Relaxed structures: HfPtSe2Te2

In HfPtSe2Te2, a fraction x of the Hf atoms was replaced by Zr. Every composition used one cell of 12 atoms with 2 of these sites, and the atoms and the lattice relaxed.

HfPtSe2Te2 (C2/m), relaxed in rVV10 (our DFT code):
{"group": "C2/m", "cell": {"a": 6.748, "b": 3.89, "c": 11.968, "beta": 90.12}, "sites": [["Hf", "2a", 0, 0, 0], ["Pt", "2c", 0, 0, 0.5], ["Se", "4i", 0.1664, 0.5, 0.393], ["Te", "4i", 0.1667, 0.5, 0.8471]]}

HfPtSe2Te2 (C2/m), relaxed in vdW-DF2 (VASP):
{"group": "C2/m", "cell": {"a": 6.919, "b": 3.992, "c": 12.789, "beta": 90.04}, "sites": [["Hf", "2a", 0, 0, 0], ["Pt", "2c", 0, 0, 0.5], ["Se", "4i", 0.1666, 0.5, 0.3977], ["Te", "4i", 0.1668, 0.5, 0.8574]]}

HfPtSe2Te2 (C2/m), relaxed in r2SCAN+rVV10 (our DFT code):
{"group": "C2/m", "cell": {"a": 6.623, "b": 3.82, "c": 12.062, "beta": 90.07}, "sites": [["Hf", "2a", 0, 0, 0], ["Pt", "2c", 0, 0, 0.5], ["Se", "4i", 0.1665, 0.5, 0.3963], ["Te", "4i", 0.1667, 0.5, 0.8498]]}

HfPtSe2Te2 (C2/m), relaxed in optB88-vdW (CP2K):
{"group": "C2/m", "cell": {"a": 6.723, "b": 3.876, "c": 12.214, "beta": 90.08}, "sites": [["Hf", "2a", 0, 0, 0], ["Pt", "2c", 0, 0, 0.5], ["Se", "4i", 0.1665, 0.5, 0.3953], ["Te", "4i", 0.1667, 0.5, 0.8516]]}

HfZrPt2Se4Te4 (C2/m), relaxed in vdW-DF2 (VASP):
{"group": "C2/m", "cell": {"a": 26.471, "b": 3.991, "c": 6.923, "beta": 105.11}, "sites": [["Hf", "2d", 0, 0.5, 0.5], ["Pt", "4i", 0.25, 0.5, 0.75], ["Se", "4i", 0.1988, 0.5, 0.0322], ["Se", "4i", 0.1988, 0, 0.5322], ["Te", "4i", 0.0718, 0, 0.7366], ["Te", "4i", 0.0722, 0.5, 0.2413], ["Zr", "2a", 0, 0, 0]]}

HfZrPt2Se4Te4 (C2/m), relaxed in r2SCAN+rVV10 (our DFT code):
{"group": "C2/m", "cell": {"a": 24.911, "b": 3.823, "c": 6.626, "beta": 105.35}, "sites": [["Hf", "2d", 0, 0.5, 0.5], ["Pt", "4i", 0.25, 0.5, 0.75], ["Se", "4i", 0.198, 0.5, 0.0315], ["Se", "4i", 0.198, 0, 0.5315], ["Te", "4i", 0.0759, 0, 0.7403], ["Te", "4i", 0.0763, 0.5, 0.2454], ["Zr", "2a", 0, 0, 0]]}

HfZrPt2Se4Te4 (C2/m), relaxed in optB88-vdW (CP2K):
{"group": "C2/m", "cell": {"a": 25.289, "b": 3.876, "c": 6.718, "beta": 105.34}, "sites": [["Hf", "2d", 0, 0.5, 0.5], ["Pt", "4i", 0.25, 0.5, 0.75], ["Se", "4i", 0.1975, 0, 0.5309], ["Se", "4i", 0.1975, 0.5, 0.031], ["Te", "4i", 0.0749, 0, 0.7397], ["Te", "4i", 0.0754, 0.5, 0.2441], ["Zr", "2a", 0, 0, 0]]}

ZrPtSe2Te2 (C2/m), relaxed in rVV10 (our DFT code):
{"group": "C2/m", "cell": {"a": 6.746, "b": 3.892, "c": 11.93, "beta": 90.09}, "sites": [["Pt", "2c", 0, 0, 0.5], ["Se", "4i", 0.1665, 0.5, 0.3927], ["Te", "4i", 0.1668, 0.5, 0.8439], ["Zr", "2a", 0, 0, 0]]}

ZrPtSe2Te2 (C2/m), relaxed in r2SCAN+rVV10 (our DFT code):
{"group": "C2/m", "cell": {"a": 6.628, "b": 3.826, "c": 11.966, "beta": 90.07}, "sites": [["Pt", "2c", 0, 0, 0.5], ["Se", "4i", 0.1665, 0.5, 0.3957], ["Te", "4i", 0.1667, 0.5, 0.8457], ["Zr", "2a", 0, 0, 0]]}

ZrPtSe2Te2 (C2/m), relaxed in optB88-vdW (CP2K):
{"group": "C2/m", "cell": {"a": 6.715, "b": 3.877, "c": 12.178, "beta": 90.07}, "sites": [["Pt", "2c", 0, 0, 0.5], ["Se", "4i", 0.1665, 0.5, 0.3948], ["Te", "4i", 0.1667, 0.5, 0.848], ["Zr", "2a", 0, 0, 0]]}
